Relaxed structures: SrTiO3

In SrTiO3, a fraction x of the Sr atoms was replaced by Ba. Every composition used one cell of 10 atoms with 2 of these sites, and the atoms and the lattice relaxed.

SrTiO3 (R-3c), relaxed in r2SCAN+D3(BJ)-ATM:
{"group": "R-3c", "cell": {"a": 5.514, "c": 13.486}, "sites": [["O", "18e", 0, 0.4806, 0.25], ["Sr", "6a", 0, 0, 0.25], ["Ti", "6b", 0, 0, 0]]}

BaSrTi2O6 (Fm-3m), unstable to distortion according to a learned potential, relaxed in r2SCAN+D3(BJ)-ATM:
{"group": "Fm-3m", "cell": {"a": 7.888}, "sites": [["Ba", "4a", 0, 0, 0], ["O", "24d", 0, 0.25, 0.25], ["Sr", "4b", 0, 0, 0.5], ["Ti", "8c", 0.25, 0.25, 0.25]]}

BaSrTi2O6 (Fm-3m), unstable to distortion according to a learned potential, relaxed in HSE06:
{"group": "Fm-3m", "cell": {"a": 7.875}, "sites": [["Ba", "4b", 0, 0, 0.5], ["O", "24d", 0, 0.25, 0.25], ["Sr", "4a", 0, 0, 0], ["Ti", "8c", 0.25, 0.25, 0.25]]}
